Relaxed structures: Ba5Mg

The crystal structure of Ba5Mg was changed from C2/m to P4/mmm, P-62m or Cmmm. The composition was held, and the atoms and the lattice relaxed within each structure's symmetry.

Ba5Mg (C2/m), relaxed in r2SCAN+SOC:
{"group": "C2/m", "cell": {"a": 15.363, "b": 4.497, "c": 10.946, "beta": 113.21}, "sites": [["Ba", "2a", 0, 0, 0], ["Ba", "4i", 0.1325, 0.5, 0.3669], ["Ba", "4i", 0.1652, 0.5, 0.7831], ["Mg", "2c", 0, 0, 0.5]]}

Ba5Mg (C2/m), relaxed in HSE06:
{"group": "C2/m", "cell": {"a": 15.437, "b": 4.55, "c": 10.959, "beta": 112.86}, "sites": [["Ba", "2a", 0, 0, 0], ["Ba", "4i", 0.1319, 0.5, 0.3679], ["Ba", "4i", 0.1656, 0.5, 0.7827], ["Mg", "2c", 0, 0, 0.5]]}

Ba5Mg (C2/m), relaxed in HISS:
{"group": "C2/m", "cell": {"a": 15.493, "b": 4.58, "c": 10.982, "beta": 112.81}, "sites": [["Ba", "2a", 0, 0, 0], ["Ba", "4i", 0.1319, 0.5, 0.3679], ["Ba", "4i", 0.1658, 0.5, 0.783], ["Mg", "2c", 0, 0, 0.5]]}

Ba5Mg (P4/mmm), relaxed in PBEsol:
{"group": "P4/mmm", "cell": {"a": 4.329, "c": 16.698}, "sites": [["Ba", "1a", 0, 0, 0], ["Ba", "2g", 0, 0, 0.3774], ["Ba", "2h", 0.5, 0.5, 0.1864], ["Mg", "1d", 0.5, 0.5, 0.5]]}

Ba5Mg (P4/mmm), relaxed in r2SCAN+SOC:
{"group": "P4/mmm", "cell": {"a": 4.431, "c": 18.01}, "sites": [["Ba", "1a", 0, 0, 0], ["Ba", "2g", 0, 0, 0.3837], ["Ba", "2h", 0.5, 0.5, 0.1908], ["Mg", "1d", 0.5, 0.5, 0.5]]}

Ba5Mg (P4/mmm), relaxed in HSE06:
{"group": "P4/mmm", "cell": {"a": 4.503, "c": 17.67}, "sites": [["Ba", "1a", 0, 0, 0], ["Ba", "2g", 0, 0, 0.3841], ["Ba", "2h", 0.5, 0.5, 0.1922], ["Mg", "1d", 0.5, 0.5, 0.5]]}

Ba5Mg (P4/mmm), relaxed in HISS:
{"group": "P4/mmm", "cell": {"a": 4.52, "c": 17.709}, "sites": [["Ba", "1a", 0, 0, 0], ["Ba", "2g", 0, 0, 0.3842], ["Ba", "2h", 0.5, 0.5, 0.1923], ["Mg", "1d", 0.5, 0.5, 0.5]]}

Ba5Mg (P-62m), relaxed in r2SCAN:
{"group": "P-62m", "cell": {"a": 7.462, "c": 6.815}, "sites": [["Ba", "2c", "1/3", "2/3", 0], ["Ba", "3g", 0, 0.31, 0.5], ["Mg", "1a", 0, 0, 0]]}

Ba5Mg (P-62m), relaxed in r2SCAN+SOC:
{"group": "P-62m", "cell": {"a": 7.464, "c": 6.814}, "sites": [["Ba", "2c", "1/3", "2/3", 0], ["Ba", "3g", 0, 0.3097, 0.5], ["Mg", "1a", 0, 0, 0]]}

Ba5Mg (P-62m), relaxed in HSE06:
{"group": "P-62m", "cell": {"a": 7.56, "c": 6.976}, "sites": [["Ba", "2c", "1/3", "2/3", 0], ["Ba", "3g", 0, 0.314, 0.5], ["Mg", "1a", 0, 0, 0]]}

Ba5Mg (P-62m), relaxed in HISS:
{"group": "P-62m", "cell": {"a": 7.594, "c": 7.006}, "sites": [["Ba", "2c", "1/3", "2/3", 0], ["Ba", "3g", 0, 0.3134, 0.5], ["Mg", "1a", 0, 0, 0]]}

Ba5Mg (Cmmm), relaxed in PBEsol:
{"group": "Cmmm", "cell": {"a": 4.8, "b": 19.573, "c": 6.453}, "sites": [["Ba", "2a", 0, 0, 0], ["Ba", "4i", 0, 0.3307, 0], ["Ba", "4j", 0, 0.1495, 0.5], ["Mg", "2c", 0, 0.5, 0.5]]}

Ba5Mg (Cmmm), relaxed in r2SCAN+SOC:
{"group": "Cmmm", "cell": {"a": 5.068, "b": 20.005, "c": 6.586}, "sites": [["Ba", "2a", 0, 0, 0], ["Ba", "4i", 0, 0.3315, 0], ["Ba", "4j", 0, 0.1476, 0.5], ["Mg", "2c", 0, 0.5, 0.5]]}

Ba5Mg (Cmmm), relaxed in HSE06:
{"group": "Cmmm", "cell": {"a": 5.121, "b": 20.082, "c": 6.705}, "sites": [["Ba", "2a", 0, 0, 0], ["Ba", "4i", 0, 0.3317, 0], ["Ba", "4j", 0, 0.1478, 0.5], ["Mg", "2c", 0, 0.5, 0.5]]}

Ba5Mg (Cmmm), relaxed in HISS:
{"group": "Cmmm", "cell": {"a": 5.168, "b": 20.092, "c": 6.719}, "sites": [["Ba", "2a", 0, 0, 0], ["Ba", "4i", 0, 0.3321, 0], ["Ba", "4j", 0, 0.1479, 0.5], ["Mg", "2c", 0, 0.5, 0.5]]}
